Tetragonal BaSrF4 from first principles

This crystal was built from CaF2 (Fm-3m) by replacing Ca by Ba, then making a 2 + 2 superlattice of Ba and Sr (001) planes.

How was it computed?
Structure relaxed by PBE in the program GPAW. Relaxed separately: the machine-learned potential PET-MAD-S 1.6+D3(BJ).

Computing times, on virtual CPUs of a shared server
Method | k-points | One run
PBE (GPAW) | 6×6×2 | 5.6 min on 2 CPUs
PET-MAD-S 1.6+D3(BJ) | n/a | under 1 s on 1 CPU
One run is the wall time to compute the 12-atom cell from scratch, at fixed geometry with those k-points, plus any analysis of its bands, orbitals and charges, which differs between methods.

Where are the atoms?
The crystal is tetragonal (P4/nmm). Its primitive cell in extended XYZ format, in Å:
12
Lattice="4.2785 0 0 0 4.2785 0 0 0 12.2102" pbc="T T T"
F 2.139 0 1.526
F 2.139 0 7.631
F 0 2.139 4.402
F 0 2.139 10.861
F 0 2.139 1.526
F 0 2.139 7.631
F 2.139 0 4.402
F 2.139 0 10.861
Sr 0 0 0.094
Sr 2.139 2.139 2.959
Ba 0 0 6.014
Ba 2.139 2.139 9.249

Ba has 8 F at 2.68 Å; Sr has 8 F at 2.57 to 2.58 Å.

What does the calculation predict?
Property | Method and value
Band gap (eV) | PBE gives 6.56
Formation energy (eV/atom) | PBE gives −3.873, PET-MAD-S 1.6+D3(BJ) gives −4.273
Volume per atom (Å³) | PBE gives 18.63, PET-MAD-S 1.6+D3(BJ) gives 17.78
Bulk modulus (GPa) | PET-MAD-S 1.6+D3(BJ) gives 68

In PBE the gap is indirect; the valence edge is mainly F p; the conduction edge is mainly F s, Sr s and Ba s.

What is known of its stability?
At 0 K, PBE finds no imaginary vibration at the zone centre.